Crystal record: TaRuCo2 (I4/mmm)

The starting structure is a calculated one from the Alexandria database (agm003176648).

Method
PBEsol: plane-wave DFT (our DFT code), gave the structure
HSE06: hybrid DFT (our DFT code), at the PBEsol geometry
MACE-MPA-0: machine-learned potential, relaxed for itself
r2SCAN: meta-GGA DFT (our DFT code), relaxed for itself

Computing times, on virtual CPUs of a shared AMD EPYC server
Method | k-points | One run
PBEsol (our DFT code) | 13×13×13 | 30 s on 1 CPU
r2SCAN (our DFT code) | 13×13×13 | 29 s on 1 CPU
v2-sregTM (VASP) | 13×13×13 | not given
HSE06 (our DFT code) | 12×12×12 | 77 s on 8 CPUs
HISS (our DFT code) | 12×12×12 | 2.1 min on 8 CPUs
MACE-MPA-0 | n/a | under 1 s on 1 CPU
One run is the wall time to compute the 4-atom cell from scratch, at fixed geometry with those k-points, plus any analysis of its bands, orbitals and charges, which differs between methods.

The properties listed below are for a state with no moment on Co. The Fermi velocity is from interpolated bands, which at times puts it 10 to 20% too low. HSE06 tends to make a metal's bands too wide and its moments too large, so a GGA is often nearer to measurement. The density of states is a broadened average over interpolated bands, and can be 20% or more from the value at the Fermi level itself.

Structure
data_TaRuCo2
_symmetry_space_group_name_H-M 'I4/mmm'
_symmetry_Int_Tables_number 139
_cell_length_a 3.691
_cell_length_b 3.691
_cell_length_c 7.376
_cell_angle_alpha 90
_cell_angle_beta 90
_cell_angle_gamma 90
loop_
_atom_site_label
_atom_site_fract_x
_atom_site_fract_y
_atom_site_fract_z
Co1 0 0.5 0.25
Ru1 0 0 0.5
Ta1 0 0 0

Properties
Property | PBEsol | HSE06 | MACE-MPA-0 | r2SCAN
Formation energy (eV/atom) | −0.182 | n/a | −0.152 | −0.048
Volume per atom (Å³) | 12.56 | n/a | 13.13 | 12.70
Bulk modulus (GPa) | 281 | n/a | 232 | 276
Density of states at E_F (states/eV per atom) | 0.81 | 0.47 | n/a | 0.71
Shear modulus (GPa) | 145 | n/a | 96 | 142
Debye temperature from elasticity (K) | 473 | n/a | 390 | 469
Highest phonon at Γ (cm⁻¹) | 244 | n/a | 189 | 246
Mean Fermi velocity (10⁵ m/s) | 3.0 | 5.0 | n/a | 3.4

It has no band gap in PBEsol, and the states at the Fermi level are mainly Co d and Ru d. It has none in HSE06 or HISS either.

Stability
At 0 K, PBEsol finds no imaginary vibration at the zone centre.